Relaxed structures: Hf4ZnGaN2

A uniaxial stress strained Hf4ZnGaN2 along [11-20]. Positive strain is tensile. The atoms and the rest of the lattice relaxed, so that the only stress is the imposed one.

Hf4ZnGaN2 (P-6m2), +1% uniaxial strain along [11-20], relaxed in r2SCAN (VASP):
{"group": "Amm2", "cell": {"a": 13.725, "b": 3.24, "c": 5.549}, "sites": [["Ga", "2b", 0.5, 0, 0.3349], ["Hf", "4c", 0.1599, 0, 0.3334], ["Hf", "4c", 0.3405, 0, 0.9999], ["N", "4c", 0.2491, 0, 0.6667], ["Zn", "2a", 0, 0, 0.9983]]}

Hf4ZnGaN2 (P-6m2), +1% uniaxial strain along [11-20], relaxed in PBEsol (VASP):
{"group": "Amm2", "cell": {"a": 13.67, "b": 3.222, "c": 5.52}, "sites": [["Ga", "2b", 0.5, 0, 0.3356], ["Hf", "4c", 0.1601, 0, 0.3332], ["Hf", "4c", 0.3399, 0, 0.0002], ["N", "4c", 0.2492, 0, 0.6667], ["Zn", "2a", 0, 0, 0.9975]]}

Hf4ZnGaN2 (P-6m2), +2% uniaxial strain along [11-20], relaxed in r2SCAN (VASP):
{"group": "Amm2", "cell": {"a": 13.669, "b": 3.272, "c": 5.544}, "sites": [["Ga", "2b", 0.5, 0, 0.337], ["Hf", "4c", 0.16, 0, 0.3335], ["Hf", "4c", 0.3403, 0, 0.9999], ["N", "4c", 0.2491, 0, 0.6667], ["Zn", "2a", 0, 0, 0.9962]]}

Hf4ZnGaN2 (P-6m2), +2% uniaxial strain along [11-20], relaxed in PBEsol (VASP):
{"group": "Amm2", "cell": {"a": 13.613, "b": 3.254, "c": 5.514}, "sites": [["Ga", "2b", 0.5, 0, 0.338], ["Hf", "4c", 0.1602, 0, 0.3331], ["Hf", "4c", 0.3397, 0, 0.0003], ["N", "4c", 0.2491, 0, 0.6667], ["Zn", "2a", 0, 0, 0.995]]}

Hf4ZnGaN2 (P-6m2), +3% uniaxial strain along [11-20], relaxed in r2SCAN (VASP):
{"group": "Amm2", "cell": {"a": 13.619, "b": 3.304, "c": 5.536}, "sites": [["Ga", "2b", 0.5, 0, 0.3403], ["Hf", "4c", 0.1601, 0, 0.3336], ["Hf", "4c", 0.3402, 0, 0.0001], ["N", "4c", 0.2491, 0, 0.6668], ["Zn", "2a", 0, 0, 0.9922]]}

Hf4ZnGaN2 (P-6m2), +3% uniaxial strain along [11-20], relaxed in PBEsol (VASP):
{"group": "Amm2", "cell": {"a": 13.565, "b": 3.286, "c": 5.506}, "sites": [["Ga", "2b", 0.5, 0, 0.3406], ["Hf", "4c", 0.1602, 0, 0.333], ["Hf", "4c", 0.3396, 0, 0.0004], ["N", "4c", 0.2491, 0, 0.6667], ["Zn", "2a", 0, 0, 0.9923]]}

Hf4ZnGaN2 (P-6m2), +3% uniaxial strain along [11-20], other dimensions held, relaxed in r2SCAN (VASP):
{"group": "Amm2", "cell": {"a": 13.778, "b": 3.304, "c": 5.556}, "sites": [["Ga", "2b", 0.5, 0, 0.3392], ["Hf", "4c", 0.1609, 0, 0.3337], ["Hf", "4c", 0.3399, 0, 0], ["N", "4c", 0.2493, 0, 0.6668], ["Zn", "2a", 0, 0, 0.9931]]}

Hf4ZnGaN2 (P-6m2), +3% uniaxial strain along [11-20], other dimensions held, relaxed in PBEsol (VASP):
{"group": "Amm2", "cell": {"a": 13.729, "b": 3.286, "c": 5.526}, "sites": [["Ga", "2b", 0.5, 0, 0.3394], ["Hf", "4c", 0.1611, 0, 0.3332], ["Hf", "4c", 0.3393, 0, 0.0003], ["N", "4c", 0.2493, 0, 0.6668], ["Zn", "2a", 0, 0, 0.9935]]}
